VMo3Cu4Al4 (I4mm)

This crystal was modelled from VCuAl (P4/nmm) by replacing 75% of the V by Mo in an ordered pattern.

The DFT code relaxed the cell in r2SCAN, with the DFT code's soft PAW datasets, plane waves to 500 eV, Gaussian smearing of 0.1 eV. A copy was also relaxed with PBEsol and the machine-learned potential PET-MAD-S 1.6.

Computing times, on virtual CPUs of a shared AMD EPYC server
Method | k-points | One run
r2SCAN | 8×8×8 | 1.8 min on 1 CPU
PBEsol | 8×8×8 | 72 s on 1 CPU
r2SCAN+SOC | 8×8×8 | 2.9 min on 2 CPUs
PET-MAD-S 1.6 | n/a | under 1 s on 1 CPU
One run is the wall time to compute the 12-atom cell from scratch, at fixed geometry with those k-points, plus any analysis of its bands, orbitals and charges, which differs between methods.

The density of states is a broadened average over interpolated bands, and can be 20% or more from the value at the Fermi level itself.

Formation energy (eV/atom): r2SCAN gives −0.194, PBEsol gives −0.178, PET-MAD-S 1.6 gives −0.180
Volume per atom (Å³): r2SCAN gives 13.87, PBEsol gives 13.69, PET-MAD-S 1.6 gives 13.84
Bulk modulus (GPa): PBEsol gives 165
Density of states within 0.4 eV of E_F (states/eV per atom): r2SCAN gives 0.44, PBEsol gives 0.48
Shear modulus (GPa): PBEsol gives 63
Debye temperature from elasticity (K): PBEsol gives 415

It has no band gap in r2SCAN, and the states at the Fermi level are mainly Mo d and V d.

At 0 K, r2SCAN finds no imaginary vibration at the zone centre, though PET-MAD-S 1.6 finds a vibration that is very soft or unstable.

The crystal is tetragonal (I4mm). Its primitive cell in POSCAR format:
VMo3Cu4Al4
1.0
-3.1335 3.1335 0
-3.1335 -3.1335 0
3.1335 0 8.4736
Al V Mo Cu
4 1 3 4
Direct
0.1157 0.1157 0.7314
0.6166 0.6166 0.7332
0.3838 0.8838 0.2676
0.8838 0.3838 0.2676
0.786 0.786 0.0721
0.2893 0.2893 0.0786
0.7129 0.2129 0.9258
0.2129 0.7129 0.9258
0.9584 0.9584 0.4169
0.4591 0.4591 0.4183
0.5407 0.0407 0.5814
0.0407 0.5407 0.5814